BaIrSbO6 (P312)

The starting structure is a calculated one from the Alexandria database (agm005093883).

How was it computed?
r2SCAN: meta-GGA DFT (our DFT code), gave the structure
HSE06: hybrid DFT (our DFT code), relaxed for itself
PBEsol: plane-wave DFT (our DFT code), relaxed for itself

Computing times, on virtual CPUs of a shared AMD EPYC server
Method | k-points | One run
r2SCAN (our DFT code) | 5×5×4 | 63 s on 1 CPU
PBEsol (our DFT code) | 5×5×4 | 43 s on 1 CPU
r2SCAN+D3(BJ) (our DFT code) | 5×5×4 | 48 s on 1 CPU
HSE06 (our DFT code) | 3×3×3 | 69 s on 1 CPU
HISS (our DFT code) | 3×3×3 | 94 s on 1 CPU
HSE06 (VASP) | 3×3×3 | not given
One run is the wall time to compute the 9-atom cell from scratch, at fixed geometry with those k-points, plus any analysis of its bands, orbitals and charges, which differs between methods. Semilocal runs correct the energies, forces and stresses of HSE06 (our DFT code), HISS (our DFT code) and HSE06 (VASP) for a coarse k-mesh, and a single run's time leaves them out.

Spin-orbit coupling is left out of the properties listed below, though the crystal holds Ir and Sb. The HSE06 k-mesh is coarse, which can put its gap about 0.1 eV off. Bulk BaIrSbO6 was computed with parallel spins. At its relaxed geometry under PBEsol, the lower of two antiparallel starts ends within 15 meV per magnetic atom, so the true order is left open.

Where are the atoms?
data_BaIrSbO6
_symmetry_space_group_name_H-M 'P312'
_symmetry_Int_Tables_number 149
_cell_length_a 5.304
_cell_length_b 5.304
_cell_length_c 5.76
_cell_angle_alpha 90
_cell_angle_beta 90
_cell_angle_gamma 120
loop_
_atom_site_label
_atom_site_fract_x
_atom_site_fract_y
_atom_site_fract_z
O1 0.0047 0.3885 0.3073
Sb1 0.6667 0.3333 0.5
Ba1 0 0 0
Ir1 0.3333 0.6667 0.5

What does the calculation predict?
Property | r2SCAN | HSE06 | PBEsol
Band gap (eV) | 0.34 | 1.51 | 0.00
Formation energy (eV/atom) | −1.713 | −1.564 | −1.603
Spin moment per atom (μB) | 0.22 | 0.22 | 0.22
Volume per atom (Å³) | 15.59 | 15.49 | 15.45
Bulk modulus (GPa) | n/a | n/a | 94
Harmonic-mean electron mass (m_e) | n/a | 2.134 | n/a

In r2SCAN the valence edge is mainly Ir d and O p; the conduction edge is mainly Ir d and O p. The hybrid HISS in our DFT code disagrees on the band gap, giving 2.40 eV.

What is known of its stability?
At 0 K, PBEsol finds no imaginary vibration at the zone centre.